Relaxed structures: AuLi3

In AuLi3, one Au atom in 8 was replaced by Ni, Ag or Pt. All runs used one cell of 32 atoms, in which the atoms and the lattice relaxed.

Ni substituting for Au in AuLi3 (Fm-3m), 1 in 8, relaxed in PBE (GPAW):
{"group": "Fm-3m", "cell": {"a": 12.577}, "sites": [["Au", "4b", 0, 0, 0.5], ["Au", "24d", 0, 0.25, 0.25], ["Li", "8c", 0.25, 0.25, 0.25], ["Li", "24e", 0, 0, 0.2514], ["Li", "32f", 0.1222, 0.1222, 0.1222], ["Li", "32f", 0.1253, 0.1253, 0.3747], ["Ni", "4a", 0, 0, 0]]}

Ag substituting for Au in AuLi3 (Fm-3m), 1 in 8, relaxed in PBE (GPAW):
{"group": "Fm-3m", "cell": {"a": 12.672}, "sites": [["Ag", "4a", 0, 0, 0], ["Au", "4b", 0, 0, 0.5], ["Au", "24d", 0, 0.25, 0.25], ["Li", "8c", 0.25, 0.25, 0.25], ["Li", "24e", 0, 0, 0.2518], ["Li", "32f", 0.1251, 0.1251, 0.3749], ["Li", "32f", 0.1267, 0.1267, 0.1267]]}

Pt substituting for Au in AuLi3 (Fm-3m), 1 in 8, relaxed in PBE (GPAW):
{"group": "Fm-3m", "cell": {"a": 12.581}, "sites": [["Au", "4b", 0, 0, 0.5], ["Au", "24d", 0, 0.25, 0.25], ["Li", "8c", 0.25, 0.25, 0.25], ["Li", "24e", 0, 0, 0.2471], ["Li", "32f", 0.1226, 0.1226, 0.1226], ["Li", "32f", 0.1247, 0.1247, 0.3753], ["Pt", "4a", 0, 0, 0]]}
